Relaxed structures: BeCd3S2Se2

In BeCd3S2Se2, every Be atom was replaced by Mg, Hg or Pb. Each began in the structure of BeCd3S2Se2, and the atoms and the lattice relaxed within its symmetry.

BeCd3S2Se2 (R3m), relaxed in HSE06 (VASP):
{"group": "R3m", "cell": {"a": 4.069, "c": 40.492}, "sites": [["Be", "3a", 0, 0, 0.7456], ["Cd", "3a", 0, 0, 0.0051], ["Cd", "3a", 0, 0, 0.2526], ["Cd", "3a", 0, 0, 0.4932], ["S", "3a", 0, 0, 0.6948], ["S", "3a", 0, 0, 0.9428], ["Se", "3a", 0, 0, 0.1878], ["Se", "3a", 0, 0, 0.4282]]}

MgCd3S2Se2 (R3m), relaxed in HSE06 (VASP):
{"group": "R3m", "cell": {"a": 4.22, "c": 41.272}, "sites": [["Cd", "3a", 0, 0, 0.5018], ["Cd", "3a", 0, 0, 0.7468], ["Cd", "3a", 0, 0, 0.9986], ["Mg", "3a", 0, 0, 0.2529], ["S", "3a", 0, 0, 0.0604], ["S", "3a", 0, 0, 0.3121], ["Se", "3a", 0, 0, 0.5661], ["Se", "3a", 0, 0, 0.8112]]}

MgCd3S2Se2 (R3m), relaxed in PBEsol (Quantum ESPRESSO):
{"group": "R3m", "cell": {"a": 4.19, "c": 40.924}, "sites": [["Cd", "3a", 0, 0, 0.5016], ["Cd", "3a", 0, 0, 0.7466], ["Cd", "3a", 0, 0, 0.9988], ["Mg", "3a", 0, 0, 0.253], ["S", "3a", 0, 0, 0.0606], ["S", "3a", 0, 0, 0.3127], ["Se", "3a", 0, 0, 0.5658], ["Se", "3a", 0, 0, 0.811]]}

MgCd3S2Se2 (R3m), relaxed in r2SCAN (VASP):
{"group": "R3m", "cell": {"a": 4.216, "c": 41.207}, "sites": [["Cd", "3a", 0, 0, 0.5019], ["Cd", "3a", 0, 0, 0.7467], ["Cd", "3a", 0, 0, 0.9986], ["Mg", "3a", 0, 0, 0.2528], ["S", "3a", 0, 0, 0.0604], ["S", "3a", 0, 0, 0.3121], ["Se", "3a", 0, 0, 0.5663], ["Se", "3a", 0, 0, 0.8112]]}

HgCd3S2Se2 (R3m), relaxed in PBEsol (Quantum ESPRESSO):
{"group": "R3m", "cell": {"a": 4.223, "c": 41.43}, "sites": [["Cd", "3a", 0, 0, 0.2535], ["Cd", "3a", 0, 0, 0.5003], ["Cd", "3a", 0, 0, 0.9999], ["Hg", "3a", 0, 0, 0.7462], ["S", "3a", 0, 0, 0.6849], ["S", "3a", 0, 0, 0.9387], ["Se", "3a", 0, 0, 0.1898], ["Se", "3a", 0, 0, 0.4368]]}

HgCd3S2Se2 (R3m), relaxed in r2SCAN (VASP):
{"group": "R3m", "cell": {"a": 4.258, "c": 41.764}, "sites": [["Cd", "3a", 0, 0, 0.2534], ["Cd", "3a", 0, 0, 0.5004], ["Cd", "3a", 0, 0, 0.9999], ["Hg", "3a", 0, 0, 0.7462], ["S", "3a", 0, 0, 0.6848], ["S", "3a", 0, 0, 0.9387], ["Se", "3a", 0, 0, 0.1897], ["Se", "3a", 0, 0, 0.4368]]}

PbCd3S2Se2 (R3m), unstable to distortion according to a learned potential, relaxed in PBEsol (Quantum ESPRESSO):
{"group": "R3m", "cell": {"a": 4.221, "c": 44.344}, "sites": [["Cd", "3a", 0, 0, 0.0063], ["Cd", "3a", 0, 0, 0.4943], ["Cd", "3a", 0, 0, 0.7468], ["Pb", "3a", 0, 0, 0.2547], ["S", "3a", 0, 0, 0.064], ["S", "3a", 0, 0, 0.3224], ["Se", "3a", 0, 0, 0.5544], ["Se", "3a", 0, 0, 0.8072]]}

PbCd3S2Se2 (R3m), unstable to distortion according to a learned potential, relaxed in r2SCAN (VASP):
{"group": "R3m", "cell": {"a": 4.257, "c": 44.775}, "sites": [["Cd", "3a", 0, 0, 0.0064], ["Cd", "3a", 0, 0, 0.4941], ["Cd", "3a", 0, 0, 0.7469], ["Pb", "3a", 0, 0, 0.2544], ["S", "3a", 0, 0, 0.0642], ["S", "3a", 0, 0, 0.3225], ["Se", "3a", 0, 0, 0.5543], ["Se", "3a", 0, 0, 0.8072]]}
